Relaxed structures: InGaAlAs3

The amount of Zn in InGaAlAs3 was varied, by putting it in place of one Al atom (site 2 of 2) in cells of 48 and 24 atoms. In each cell the atoms and the lattice relaxed.

InGaAlAs3 (P3m1), relaxed in PBEsol (GPAW):
{"group": "P3m1", "cell": {"a": 4.101, "c": 20.305}, "sites": [["Al", "1b", "1/3", "2/3", 0.3418], ["Al", "1b", "1/3", "2/3", 0.6635], ["As", "1b", "1/3", "2/3", 0.1244], ["As", "1b", "1/3", "2/3", 0.4637], ["As", "1b", "1/3", "2/3", 0.7855], ["As", "1c", "2/3", "1/3", 0.3037], ["As", "1c", "2/3", "1/3", 0.6254], ["As", "1c", "2/3", "1/3", 0.9463], ["Ga", "1c", "2/3", "1/3", 0.5033], ["Ga", "1c", "2/3", "1/3", 0.8248], ["In", "1b", "1/3", "2/3", 0.9956], ["In", "1c", "2/3", "1/3", 0.1741]]}

InGaAlAs3 (P3m1), relaxed in r2SCAN (VASP):
{"group": "P3m1", "cell": {"a": 4.1, "c": 20.326}, "sites": [["Al", "1b", "1/3", "2/3", 0.3424], ["Al", "1b", "1/3", "2/3", 0.6636], ["As", "1b", "1/3", "2/3", 0.1242], ["As", "1b", "1/3", "2/3", 0.464], ["As", "1b", "1/3", "2/3", 0.7852], ["As", "1c", "2/3", "1/3", 0.3043], ["As", "1c", "2/3", "1/3", 0.6253], ["As", "1c", "2/3", "1/3", 0.9453], ["Ga", "1c", "2/3", "1/3", 0.5039], ["Ga", "1c", "2/3", "1/3", 0.8246], ["In", "1b", "1/3", "2/3", 0.995], ["In", "1c", "2/3", "1/3", 0.1742]]}

Zn substituting for Al (site 2 of 2) in InGaAlAs3 (P3m1), 12.5% Zn, relaxed in PBEsol (GPAW):
{"group": "P3m1", "cell": {"a": 8.178, "c": 20.351}, "sites": [["Al", "1a", 0, 0, 0.3434], ["Al", "3d", 0.0043, 0.5021, 0.6618], ["Al", "3d", 0.5, 0.0001, 0.3426], ["As", "1a", 0, 0, 0.1239], ["As", "1a", 0, 0, 0.4644], ["As", "1a", 0, 0, 0.7834], ["As", "1c", "2/3", "1/3", 0.3039], ["As", "1c", "2/3", "1/3", 0.6257], ["As", "1c", "2/3", "1/3", 0.9449], ["As", "3d", 0, 0.5, 0.4636], ["As", "3d", 0.0013, 0.5006, 0.7844], ["As", "3d", 0.1649, 0.3297, 0.6256], ["As", "3d", 0.1665, 0.333, 0.304], ["As", "3d", 0.1671, 0.3341, 0.9458], ["As", "3d", 0.5, 0, 0.1244], ["Ga", "1c", "2/3", "1/3", 0.5043], ["Ga", "1c", "2/3", "1/3", 0.8225], ["Ga", "3d", 0.1649, 0.3299, 0.8238], ["Ga", "3d", 0.1672, 0.3345, 0.5052], ["In", "1a", 0, 0, 0.9954], ["In", "1c", "2/3", "1/3", 0.1753], ["In", "3d", 0.1664, 0.3329, 0.1753], ["In", "3d", 0.5003, 0.0007, 0.996], ["Zn", "1a", 0, 0, 0.6632]]}

Zn substituting for Al (site 2 of 2) in InGaAlAs3 (P3m1), 25% Zn, spin-polarized, relaxed in PBEsol (GPAW):
24
Lattice="4.0891 0 0 -2.0446 3.5413 0 0 0 40.6546" pbc="T T T"
As 0 2.361 2.53
In 2.045 1.18 3.577
As 2.045 1.18 6.187
Al 0 2.361 6.987
As 0 2.361 9.443
Ga 2.045 1.18 10.294
As 2.045 1.18 12.734
Zn 0 2.361 13.449
As 0 2.361 15.915
Ga 2.045 1.18 16.709
As 2.045 1.18 19.205
In 0 2.361 20.227
As 0 2.361 22.849
In 2.045 1.18 23.866
As 2.045 1.18 26.501
Al 0 2.361 27.273
As 0 2.361 29.75
Ga 2.045 1.18 30.557
As 2.045 1.18 33.038
Al 0 2.361 33.813
As 0 2.361 36.291
Ga 2.045 1.18 37.094
As 2.045 1.18 39.559
In 0 2.361 40.582

Zn substituting for Al (site 2 of 2) in InGaAlAs3 (P3m1), 25% Zn, spin-polarized, relaxed in r2SCAN (VASP):
24
Lattice="4.0901 0 0 -2.045 3.5421 0 0 0 40.749" pbc="T T T"
As 0 2.361 2.523
In 2.045 1.181 3.58
As 2.045 1.181 6.202
Al 0 2.361 7.001
As 0 2.361 9.454
Ga 2.045 1.181 10.304
As 2.045 1.181 12.731
Zn 0 2.361 13.493
As 0 2.361 15.971
Ga 2.045 1.181 16.754
As 2.045 1.181 19.244
In 0 2.361 20.275
As 0 2.361 22.909
In 2.045 1.181 23.937
As 2.045 1.181 26.586
Al 0 2.361 27.359
As 0 2.361 29.834
Ga 2.045 1.181 30.642
As 2.045 1.181 33.116
Al 0 2.361 33.893
As 0 2.361 36.369
Ga 2.045 1.181 37.17
As 2.045 1.181 39.625
In 0 2.361 40.659
